Computed properties of BeCdSe2 (P3m1)

BeCdSe2 was modelled from MgZnSe2 (P3m1; itself made from ZnO by substitution) by replacing Mg by Be, then replacing Zn by Cd.

Method
PBEsol: plane-wave DFT (Quantum ESPRESSO), gave the structure
HSE06@PBE: hybrid DFT (GPAW), at the PBEsol geometry
PET-OMAD-S: machine-learned potential, relaxed for itself
TASK: meta-GGA DFT (GPAW), at the PBEsol geometry

Properties
Property | Method and value
Band gap (eV) | PBEsol gives 1.18, HSE06@PBE gives 2.17, TASK gives 2.72
Formation energy (eV/atom) | PBEsol gives −0.560, PET-OMAD-S gives −0.573
Volume per atom (Å³) | PBEsol gives 22.18, PET-OMAD-S gives 22.18
Bulk modulus (GPa) | PBEsol gives 60, PET-OMAD-S gives 58
Harmonic-mean electron mass (m_e) | TASK gives 0.210
Harmonic-mean hole mass (m_e) | TASK gives 0.52
Shear modulus (GPa) | PBEsol gives 24, PET-OMAD-S gives 25

In PBEsol the gap is direct; the valence edge is mainly Se p; the conduction edge is mainly Cd s and Se s.

Stability
At 0 K, PBEsol finds no imaginary vibration at the zone centre.

Structure
{"space_group": "P3m1 (No. 156)", "abc_angstrom": [3.919, 3.919, 6.669], "angles": [90, 90, 120], "sites": [["Be", "1b", 0.3333, 0.6667, 0.9963], ["Cd", "1a", 0, 0, 0.4824], ["Se", "1a", 0, 0, 0.0937], ["Se", "1b", 0.3333, 0.6667, 0.667]]}

Be has 4 Se at 2.20 to 2.35 Å; Cd has 4 Se at 2.58 to 2.59 Å.